Relaxed structures: CoNiCu

Films of CoNiCu with (100) faces were cut to different thicknesses. Each has the bulk's composition, and bare surfaces. Indices refer to the conventional cell of the ordered crystal (C2/m). On the hexagonal axes of the simpler crystal in which Co and Ni aren't told apart, (100) is of the type {0001}. The in-plane lattice was held at the bulk's, and all atoms relaxed.

The (100) surface of CoNiCu (C2/m), 6.1 Å film, spin-polarized, relaxed in PBEsol (Quantum ESPRESSO):
6
Lattice="2.45 0 0 0 4.3021 0 0 0 17.1753" pbc="T T F"
Co 1.225 1.454 6.542
Ni 0 3.607 6.557
Cu 1.225 0.043 8.585
Cu 0 2.194 8.59
Co 0 0.783 10.633
Ni 1.225 2.932 10.619

The (100) surface of CoNiCu (C2/m), 12.2 Å film, spin-polarized, relaxed in PBEsol (Quantum ESPRESSO):
12
Lattice="2.45 0 0 0 4.3021 0 0 0 23.2625" pbc="T T F"
Co 1.225 1.459 6.538
Ni 0 3.616 6.551
Cu 1.225 0.043 8.584
Cu 0 2.193 8.585
Ni 1.225 2.938 10.646
Co 0 0.767 10.674
Ni 1.225 1.536 12.617
Co 0 3.707 12.589
Cu 1.225 0.129 14.679
Cu 0 2.281 14.677
Ni 0 0.858 16.712
Co 1.225 3.015 16.725

The (100) surface of CoNiCu (C2/m), 18.3 Å film, spin-polarized, relaxed in PBEsol (Quantum ESPRESSO):
18
Lattice="2.45 0 0 0 4.3021 0 0 0 29.3497" pbc="T T F"
Co 1.225 1.459 6.534
Ni 0 3.617 6.547
Cu 1.225 0.047 8.578
Cu 0 2.197 8.579
Ni 1.225 2.941 10.638
Co 0 0.769 10.669
Ni 1.225 1.545 12.61
Co 0 3.708 12.584
Cu 1.225 0.127 14.672
Cu 0 2.282 14.678
Ni 0 0.864 16.739
Co 1.225 3.003 16.766
Co 1.225 1.64 18.681
Ni 0 3.771 18.712
Cu 1.225 0.212 20.771
Cu 0 2.362 20.772
Co 0 0.95 22.816
Ni 1.225 3.095 22.802
